Cubic Zr6RhSn from first principles

Zr6RhSn was built from Zr6AuSn (Pm-3) by replacing Au by Rh.

The geometry is from r2SCAN (500 eV cutoff) under symmetry constraints. Values from the hybrid HSE06, PBEsol and the machine-learned potential PET-OMat-S follow a separate relaxation.

Computing times, on virtual CPUs of a shared AMD EPYC server
Method | k-points | One run
r2SCAN | 6×6×6 | 43 s on 1 CPU
PBEsol | 6×6×6 | 19 s on 1 CPU
r2SCAN+D3(BJ)+SOC | 6×6×6 | 84 s on 1 CPU
HSE06 | 5×5×5 | 35 s on 4 CPUs
PET-OMat-S | n/a | under 1 s on 1 CPU
One run is the wall time to compute the 8-atom cell from scratch, at fixed geometry with those k-points, plus any analysis of its bands, orbitals and charges, which differs between methods.

HSE06 tends to make a metal's bands too wide and its moments too large, so a GGA is often nearer to measurement. The density of states is a broadened average over interpolated bands, and can be 20% or more from the value at the Fermi level itself.

The crystal is cubic (Pm-3). Its primitive cell in POSCAR format:
Zr6RhSn
1.0
5.5238 0 0
0 5.5238 0
0 0 5.5238
Zr Sn Rh
6 1 1
Direct
0.2411 0 0.5
0.7589 0 0.5
0.5 0.2411 0
0.5 0.7589 0
0 0.5 0.2411
0 0.5 0.7589
0.5 0.5 0.5
0 0 0

At 0 K, PBEsol finds an imaginary vibration in a supercell of 64 atoms, which may only come from too few k-points.

Property | r2SCAN | HSE06 | PBEsol | PET-OMat-S
Formation energy (eV/atom) | −0.370 | −0.374 | −0.389 | −0.345
Volume per atom (Å³) | 21.07 | 20.98 | 20.30 | 21.17
Bulk modulus (GPa) | n/a | n/a | 121 | 105
Density of states at E_F (states/eV per atom) | 1.22 | 0.90 | 1.20 | n/a

It has no band gap in r2SCAN, and the states at the Fermi level are mainly Zr d. It has none in HSE06 either.